Li2LaBiSe2S2 (P2/m)

Li2LaBiSe2S2 was derived from Li2LaBiSe4 (P2/m) by replacing 50% of the Se by S in an ordered pattern.

We optimised the atoms and lattice with plane-wave r2SCAN in our DFT code, keeping the symmetry. We then ran the hybrid HSE06 (our DFT code) on the result. For comparison we relaxed it with PBEsol (our DFT code).

Computing times, on virtual CPUs of a shared AMD EPYC server
Method | k-points | One run
r2SCAN (our DFT code) | 4×7×4 | 40 s on 1 CPU
PBEsol (our DFT code) | 4×7×4 | 30 s on 1 CPU
DD-r2SCANH (VASP) | 3×4×2 | not given
HSE06 (our DFT code) | 3×4×2 | 39 s on 1 CPU
One run is the wall time to compute the 8-atom cell from scratch, at fixed geometry with those k-points, plus any analysis of its bands, orbitals and charges, which differs between methods. One run of DD-r2SCANH (VASP) leaves out the run for its permittivity.

A machine-learned potential finds that this structure, once disturbed, distorts and gains at least 9 meV per atom. Spin-orbit coupling is left out of the properties listed below, though the crystal holds Bi. The formation energy's elemental references include the S8 molecule.

The crystal is monoclinic, P2/m (No. 10), with a = 6.844 Å, b = 4.150 Å, c = 7.133 Å, β = 109.5°. Its sites are Li 1a (0, 0, 0), 1f (0, 1/2, 1/2); Se 2m (0.227, 0, 0.741); S 2n (0.254, 1/2, 0.258); La 1e (1/2, 1/2, 0); Bi 1g (1/2, 0, 1/2). La has 2 S at 2.88 and 4 Se at 2.98 Å; Bi has 4 S at 2.86 and 2 Se at 2.93 Å.

Property | r2SCAN | HSE06 | PBEsol
Band gap (eV) | 1.72 | 1.99 | 1.29
Formation energy (eV/atom) | −1.419 | n/a | −1.250
Volume per atom (Å³) | 23.87 | n/a | 22.89
Bulk modulus (GPa) | n/a | n/a | 43
Harmonic-mean electron mass (m_e) | 0.389 | n/a | 0.358
Harmonic-mean hole mass (m_e) | 0.38 | n/a | 0.34

In r2SCAN the gap is indirect; the valence edge is mainly Se p and S p. rSCAN in the program GPAW has no result, as it didn't converge within the allowed steps.

At 0 K, r2SCAN finds it unstable, with imaginary vibration at the zone centre (down to 126i cm⁻¹).